SrCaN12 (F222)

This crystal was derived from SrN6 (Fddd) by replacing 50% of the Sr by Ca in an ordered pattern.

Method
Structure relaxed by HSE06 in our DFT code. Also run on that structure: TPSS (VASP). Relaxed separately: r2SCAN (our DFT code) and the machine-learned potential SevenNet-l3i5.

Computing times, on virtual CPUs of a shared AMD EPYC server
Method | k-points | One run
HSE06 (our DFT code) | 5×5×5 | 74 s on 4 CPUs
r2SCAN (our DFT code) | 5×5×5 | 62 s on 1 CPU
TPSS (VASP) | 5×5×5 | not given
RS-DDH (VASP) | 3×3×3 | not given
SevenNet-l3i5 | n/a | under 1 s on 1 CPU
One run is the wall time to compute the 14-atom cell from scratch, at fixed geometry with those k-points, plus any analysis of its bands, orbitals and charges, which differs between methods. One run of RS-DDH (VASP) leaves out the run for its permittivity.

Structure
data_SrCaN12
_symmetry_space_group_name_H-M 'F222'
_symmetry_Int_Tables_number 22
_cell_length_a 6.002
_cell_length_b 11.346
_cell_length_c 11.786
_cell_angle_alpha 90
_cell_angle_beta 90
_cell_angle_gamma 90
loop_
_atom_site_label
_atom_site_fract_x
_atom_site_fract_y
_atom_site_fract_z
N1 0.25 0.25 0.1282
N2 0 0 0.1305
N3 0.3548 0.068 0.6292
N4 0.0959 0.3122 0.1294
Ca1 0.25 0.25 0.75
Sr1 0 0 0.5

Sr has 8 N at 2.68 to 2.73 Å; Ca has 8 N at 2.59 to 2.61 Å.

Properties
Property | Method and value
Band gap (eV) | HSE06 gives 4.88, r2SCAN gives 4.01, TPSS gives 3.85
Formation energy (eV/atom) | HSE06 gives −0.072, r2SCAN gives −0.214, SevenNet-l3i5 gives −0.235
Volume per atom (Å³) | HSE06 gives 14.33, r2SCAN gives 14.02, SevenNet-l3i5 gives 14.62
Bulk modulus (GPa) | SevenNet-l3i5 gives 46
Harmonic-mean electron mass (m_e) | r2SCAN gives 0.823
Shear modulus (GPa) | SevenNet-l3i5 gives 19
Debye temperature from elasticity (K) | SevenNet-l3i5 gives 385

The hybrid RS-DDH in the program VASP disagrees on the band gap, giving 6.37 eV.

Stability
At 0 K, HSE06 finds no imaginary vibration at the zone centre.